PtAl5 (P-3m1)

This crystal was modelled from AgAl5 (P-3m1) by replacing Ag by Pt.

r2SCAN: meta-GGA DFT (our DFT code), gave the structure
PBEsol: plane-wave DFT (our DFT code), relaxed for itself

Computing times, on virtual CPUs of a shared AMD EPYC server
Method | k-points | One run
r2SCAN (our DFT code) | 15×15×3 | 22 s on 1 CPU
PBEsol (our DFT code) | 15×15×3 | 11 s on 1 CPU
r2SCAN+SOC (our DFT code) | 15×15×3 | 40 s on 1 CPU
OFR2 (VASP) | 15×15×3 | not given
HSE06 (our DFT code) | 12×12×3 | 28 s on 4 CPUs
HSE12s (our DFT code) | 12×12×3 | 35 s on 4 CPUs
One run is the wall time to compute the 6-atom cell from scratch, at fixed geometry with those k-points, plus any analysis of its bands, orbitals and charges, which differs between methods.

The plasma energy is the unscreened one, from the bands' slopes on the Fermi surface, which was sampled on a fine grid of its own, and not on the k-mesh. It is not the plasmon's energy, which is shifted by transitions between bands. Among metals that have been measured, Drude fits to optical data mostly come within 10% of such values for simple and noble metals. They are up to about 40% lower for transition metals and their compounds, and lower still for strongly correlated ones. The mean over directions is a root mean square. Spin-orbit coupling can matter with Pt: in tests on metals with 5d elements, it lowered the plasma energy by 5% typically and 17% at most. The product ρλ of resistivity and mean free path follows from the Fermi surface alone, which was sampled on a fine grid of its own, and not on the k-mesh. It assumes one mean free path λ for all electrons, and gives neither ρ nor λ by itself. The smaller it is, the less resistivity a thin film's or wire's surfaces add. As a guide to real films it is rough: among metals that have been measured, fits to resistivity against thickness match it for some, and are larger for most, at times tenfold. The mean over directions is a harmonic one. Spin-orbit coupling can matter with Pt: in tests on W and Pt, it raised ρλ by 10 to 25%.

The crystal is trigonal (P-3m1). Its primitive cell in POSCAR format:
PtAl5
1.0
2.8813 0 0
-1.4406 2.4953 0
0 0 13.1063
Al Pt
5 1
Direct
0 0 0.5
0.3333 0.6667 0.1536
0.6667 0.3333 0.8464
0.3333 0.6667 0.6736
0.6667 0.3333 0.3264
0 0 0

Property | Method and value
Formation energy (eV/atom) | r2SCAN gives −0.275, PBEsol gives −0.266
Volume per atom (Å³) | r2SCAN gives 15.70, PBEsol gives 15.79
Drude plasma energy (mean over directions), in eV | r2SCAN gives 7.79, PBEsol gives 7.70
Resistivity times mean free path, ρλ (mean over directions), in 10⁻¹⁶ Ω m² | r2SCAN gives 9.42, PBEsol gives 8.89

It has no band gap in r2SCAN. It has none in HSE06 or HSE12s either.

At 0 K, PBEsol finds an imaginary vibration in a supercell of 300 atoms, which may only come from too few k-points, though PBEsol in the program GPAW finds no imaginary vibration at the zone centre.